Relaxed structures: Ca3Au2AgIn3

In Ca3Au2AgIn3, every In atom was replaced by Al or Tl. Each began in the structure of Ca3Au2AgIn3, and the atoms and the lattice relaxed within its symmetry.

Ca3Au2AgIn3 (P-62m), relaxed in PBEsol (VASP):
{"group": "P-62m", "cell": {"a": 7.897, "c": 3.841}, "sites": [["Ag", "1a", 0, 0, 0], ["Au", "2d", "1/3", "2/3", 0.5], ["Ca", "3f", 0, 0.5956, 0], ["In", "3g", 0, 0.2647, 0.5]]}

Ca3Au2AgIn3 (P-62m), relaxed in SG4 (VASP):
{"group": "P-62m", "cell": {"a": 7.91, "c": 3.837}, "sites": [["Ag", "1a", 0, 0, 0], ["Au", "2d", "1/3", "2/3", 0.5], ["Ca", "3f", 0, 0.596, 0], ["In", "3g", 0, 0.265, 0.5]]}

Ca3Au2AgAl3 (P-62m), relaxed in PBEsol (VASP):
{"group": "P-62m", "cell": {"a": 7.098, "c": 4.338}, "sites": [["Ag", "1a", 0, 0, 0], ["Al", "3g", 0, 0.2375, 0.5], ["Au", "2d", "1/3", "2/3", 0.5], ["Ca", "3f", 0, 0.581, 0]]}

Ca3Au2AgAl3 (P-62m), relaxed in SG4 (VASP):
{"group": "P-62m", "cell": {"a": 7.096, "c": 4.35}, "sites": [["Ag", "1a", 0, 0, 0], ["Al", "3g", 0, 0.2373, 0.5], ["Au", "2d", "1/3", "2/3", 0.5], ["Ca", "3f", 0, 0.5806, 0]]}

Ca3Au2AgTl3 (P-62m), relaxed in PBEsol (VASP):
{"group": "P-62m", "cell": {"a": 8.053, "c": 3.808}, "sites": [["Ag", "1a", 0, 0, 0], ["Au", "2d", "1/3", "2/3", 0.5], ["Ca", "3f", 0, 0.598, 0], ["Tl", "3g", 0, 0.2686, 0.5]]}

Ca3Au2AgTl3 (P-62m), relaxed in SG4 (VASP):
{"group": "P-62m", "cell": {"a": 8.065, "c": 3.802}, "sites": [["Ag", "1a", 0, 0, 0], ["Au", "2d", "1/3", "2/3", 0.5], ["Ca", "3f", 0, 0.5987, 0], ["Tl", "3g", 0, 0.2691, 0.5]]}

Ca3Au2AgAl3 (P-62m), held on the lattice of Ca3Au2AgIn3, relaxed in r2SCAN (VASP):
{"group": "P-62m", "cell": {"a": 7.98, "c": 3.882}, "sites": [["Ag", "1a", 0, 0, 0], ["Al", "3g", 0, 0.2501, 0.5], ["Au", "2d", "1/3", "2/3", 0.5], ["Ca", "3f", 0, 0.5902, 0]]}

Ca3Au2AgAl3 (P-62m), held on the lattice of Ca3Au2AgIn3, relaxed in PBEsol (VASP):
{"group": "P-62m", "cell": {"a": 7.897, "c": 3.841}, "sites": [["Ag", "1a", 0, 0, 0], ["Al", "3g", 0, 0.2533, 0.5], ["Au", "2d", "1/3", "2/3", 0.5], ["Ca", "3f", 0, 0.5916, 0]]}

Ca3Au2AgAl3 (P-62m), held on the lattice of Ca3Au2AgIn3, relaxed in SG4 (VASP):
{"group": "P-62m", "cell": {"a": 7.91, "c": 3.836}, "sites": [["Ag", "1a", 0, 0, 0], ["Al", "3g", 0, 0.2544, 0.5], ["Au", "2d", "1/3", "2/3", 0.5], ["Ca", "3f", 0, 0.5925, 0]]}
